MgAu2P (Cmcm)

MgAu2P was modelled from MgNi2P (Pnma) by replacing Ni by Au.

Method
The geometry is from PBEsol (420 eV cutoff) under symmetry constraints. Values from the machine-learned potential MACE-MPA-0 and r2SCAN follow a separate relaxation.

Computing times, on virtual CPUs of a shared Intel Xeon (Granite Rapids) server
Method | k-points | One run
PBEsol | 6×6×7 | 2.8 min on 2 CPUs
r2SCAN | 6×6×7 | 3.5 min on 2 CPUs
MACE-MPA-0 | n/a | under 1 s on 1 CPU
One run is the wall time to compute the 16-atom cell from scratch, at fixed geometry with those k-points, plus any analysis of its bands, orbitals and charges, which differs between methods.

An atom moved by 1.1 Å as the cell relaxed, so its bonds may not be those that it was built with. A machine-learned potential finds that this structure, once disturbed, distorts and gains at least 15 meV per atom. The density of states is a broadened average over interpolated bands, and can be 20% or more from the value at the Fermi level itself. The formation energy's elemental references include orthorhombic P.

Structure
data_MgAu2P
_symmetry_space_group_name_H-M 'Cmcm'
_symmetry_Int_Tables_number 63
_cell_length_a 5.496
_cell_length_b 7.441
_cell_length_c 7.008
_cell_angle_alpha 90
_cell_angle_beta 90
_cell_angle_gamma 90
loop_
_atom_site_label
_atom_site_fract_x
_atom_site_fract_y
_atom_site_fract_z
Mg1 0 0.506 0.25
P1 0 0.0954 0.25
Au1 0.25 0.25 0

Stability
At 0 K, PBEsol finds it unstable, with imaginary vibration at the zone centre (down to 37i cm⁻¹).

Properties
Property | PBEsol | MACE-MPA-0 | r2SCAN
Formation energy (eV/atom) | −0.229 | −0.228 | −0.226
Volume per atom (Å³) | 17.91 | 19.10 | 18.53
Bulk modulus (GPa) | 77 | 55 | n/a
Density of states within 0.4 eV of E_F (states/eV per atom) | 0.26 | n/a | 0.24
Shear modulus (GPa) | 23 | 18 | n/a
Debye temperature from elasticity (K) | 192 | 171 | n/a

It has no band gap in PBEsol.